Relaxed structures: Ti2Pd

In Ti2Pd, one Pd atom in 9 was replaced by Ag, Pt or Au. All runs used one cell of 27 atoms, in which the atoms and the lattice relaxed.

Ti2Pd (I4/mmm), relaxed in HISS:
{"group": "I4/mmm", "cell": {"a": 3.053, "c": 10.148}, "sites": [["Pd", "2a", 0, 0, 0], ["Ti", "4e", 0, 0, 0.3348]]}

Ag substituting for Pd in Ti2Pd (I4/mmm), 1 in 9, relaxed in r2SCAN:
{"group": "I4/mmm", "cell": {"a": 9.288, "c": 10.05}, "sites": [["Ag", "2a", 0, 0, 0], ["Pd", "8h", 0.1679, 0.1679, 0.5], ["Pd", "8i", 0, 0.3331, 0], ["Ti", "4e", 0, 0, 0.3395], ["Ti", "16m", 0.1673, 0.1673, 0.167], ["Ti", "16n", 0, 0.3339, 0.3369]]}

Ag substituting for Pd in Ti2Pd (I4/mmm), 1 in 9, relaxed in PBEsol:
{"group": "I4/mmm", "cell": {"a": 9.256, "c": 9.876}, "sites": [["Ag", "2a", 0, 0, 0], ["Pd", "8h", 0.1673, 0.1673, 0.5], ["Pd", "8i", 0, 0.3337, 0], ["Ti", "4e", 0, 0, 0.3382], ["Ti", "16m", 0.1677, 0.1677, 0.1663], ["Ti", "16n", 0, 0.3336, 0.3364]]}

Ag substituting for Pd in Ti2Pd (I4/mmm), 1 in 9, relaxed in HSE06:
{"group": "I4/mmm", "cell": {"a": 9.123, "c": 10.395}, "sites": [["Ag", "2a", 0, 0, 0], ["Pd", "8h", 0.1698, 0.1698, 0.5], ["Pd", "8i", 0, 0.3305, 0], ["Ti", "4e", 0, 0, 0.3438], ["Ti", "16m", 0.1658, 0.1658, 0.1712], ["Ti", "16n", 0, 0.3352, 0.3378]]}

Pt substituting for Pd in Ti2Pd (I4/mmm), 1 in 9, relaxed in r2SCAN:
{"group": "I4/mmm", "cell": {"a": 9.314, "c": 9.909}, "sites": [["Pd", "8h", 0.1653, 0.1653, 0.5], ["Pd", "8i", 0, 0.3341, 0], ["Pt", "2a", 0, 0, 0], ["Ti", "4e", 0, 0, 0.3334], ["Ti", "16m", 0.1668, 0.1668, 0.1632], ["Ti", "16n", 0, 0.3333, 0.3357]]}

Pt substituting for Pd in Ti2Pd (I4/mmm), 1 in 9, relaxed in PBEsol:
{"group": "I4/mmm", "cell": {"a": 9.274, "c": 9.758}, "sites": [["Pd", "8h", 0.1653, 0.1653, 0.5], ["Pd", "8i", 0, 0.3338, 0], ["Pt", "2a", 0, 0, 0], ["Ti", "4e", 0, 0, 0.3333], ["Ti", "16m", 0.1668, 0.1668, 0.1634], ["Ti", "16n", 0, 0.3334, 0.3356]]}

Pt substituting for Pd in Ti2Pd (I4/mmm), 1 in 9, relaxed in HSE06:
{"group": "I4/mmm", "cell": {"a": 9.226, "c": 10.052}, "sites": [["Pd", "8h", 0.1653, 0.1653, 0.5], ["Pd", "8i", 0, 0.3336, 0], ["Pt", "2a", 0, 0, 0], ["Ti", "4e", 0, 0, 0.3326], ["Ti", "16m", 0.1668, 0.1668, 0.1637], ["Ti", "16n", 0, 0.3333, 0.3349]]}

Au substituting for Pd in Ti2Pd (I4/mmm), 1 in 9, relaxed in r2SCAN:
{"group": "I4/mmm", "cell": {"a": 9.324, "c": 9.963}, "sites": [["Au", "2a", 0, 0, 0], ["Pd", "8h", 0.1653, 0.1653, 0.5], ["Pd", "8i", 0, 0.3352, 0], ["Ti", "4e", 0, 0, 0.3346], ["Ti", "16m", 0.1683, 0.1683, 0.1645], ["Ti", "16n", 0, 0.3332, 0.3359]]}

Au substituting for Pd in Ti2Pd (I4/mmm), 1 in 9, relaxed in PBEsol:
{"group": "I4/mmm", "cell": {"a": 9.289, "c": 9.798}, "sites": [["Au", "2a", 0, 0, 0], ["Pd", "8h", 0.1644, 0.1644, 0.5], ["Pd", "8i", 0, 0.3358, 0], ["Ti", "4e", 0, 0, 0.3331], ["Ti", "16m", 0.1686, 0.1686, 0.164], ["Ti", "16n", 0, 0.333, 0.3356]]}

Au substituting for Pd in Ti2Pd (I4/mmm), 1 in 9, relaxed in HSE06:
{"group": "I4/mmm", "cell": {"a": 9.22, "c": 10.148}, "sites": [["Au", "2a", 0, 0, 0], ["Pd", "8h", 0.1665, 0.1665, 0.5], ["Pd", "8i", 0, 0.3339, 0], ["Ti", "4e", 0, 0, 0.3361], ["Ti", "16m", 0.1677, 0.1677, 0.1665], ["Ti", "16n", 0, 0.3336, 0.3356]]}

Au substituting for Pd in Ti2Pd (I4/mmm), 1 in 9, relaxed in HISS (doubtful: it relaxed to a cell whose proportions differ from the given one's by over 8%):
{"group": "I4/mmm", "cell": {"a": 9.012, "c": 10.599}, "sites": [["Au", "2a", 0, 0, 0], ["Pd", "8h", 0.1684, 0.1684, 0.5], ["Pd", "8i", 0, 0.3316, 0], ["Ti", "4e", 0, 0, 0.3426], ["Ti", "16m", 0.1658, 0.1658, 0.1705], ["Ti", "16n", 0, 0.3352, 0.3369]]}
